Computed properties of Ga4Al2Sb5As (C222)

Ga4Al2Sb5As was built from Ga2AlSb3 (F222; itself made from GaSb by substitution) by replacing 16.7% of the Sb by As in an ordered pattern.

How was it computed?
Structure relaxed by r2SCAN in a DFT program. Relaxed separately: the hybrid HSE06, PBEsol and the machine-learned potential PET-MAD-S 1.6.

Computing times, on virtual CPUs of a shared Intel Xeon server
Method | k-points | One run
r2SCAN | 11×4×4 | 3.1 min on 1 CPU
PBEsol | 11×4×4 | 2.5 min on 1 CPU
HSE06 | 10×4×4 | 2 min on 8 CPUs
HISS | 10×4×4 | 2.3 min on 8 CPUs
PET-MAD-S 1.6 | n/a | under 1 s on 1 CPU
One run is the wall time to compute the 12-atom cell from scratch, at fixed geometry with those k-points, plus any analysis of its bands, orbitals and charges, which differs between methods.

A machine-learned potential finds that this structure, once disturbed, distorts and gains at least 8 meV per atom. HSE06 tends to make a metal's bands too wide and its moments too large, so a GGA is often nearer to measurement. The density of states is a broadened average over interpolated bands, and can be 20% or more from the value at the Fermi level itself.

Where are the atoms?
Orthorhombic, C222 (No. 21), with a = 7.638 Å, b = 22.899 Å, c = 3.117 Å
Al 4k (1/4, 1/4, 0.233)
Ga 8l (0.236, 0.0787, 0.764)
As 2a (0, 0, 0)
Sb 2c (0, 1/2, 1/2), 4g (0, 0.3328, 0), 4h (0, 0.1680, 1/2)

What is known of its stability?
At 0 K, r2SCAN finds no imaginary vibration at the zone centre, though PBEsol finds a vibration that is very soft or unstable. In r2SCAN it is unstable against its elements.

What does the calculation predict?
Formation energy (eV/atom): r2SCAN gives 0.079, HSE06 gives 0.036, PBEsol gives 0.024, PET-MAD-S 1.6 gives 0.079
Volume per atom (Å³): r2SCAN gives 22.71, HSE06 gives 22.51, PBEsol gives 22.13, PET-MAD-S 1.6 gives 22.67
Density of states within 0.4 eV of E_F (states/eV per atom): r2SCAN gives 0.36, HSE06 gives 0.31, PBEsol gives 0.39

It has no band gap in r2SCAN. It has none in HSE06 or HISS either.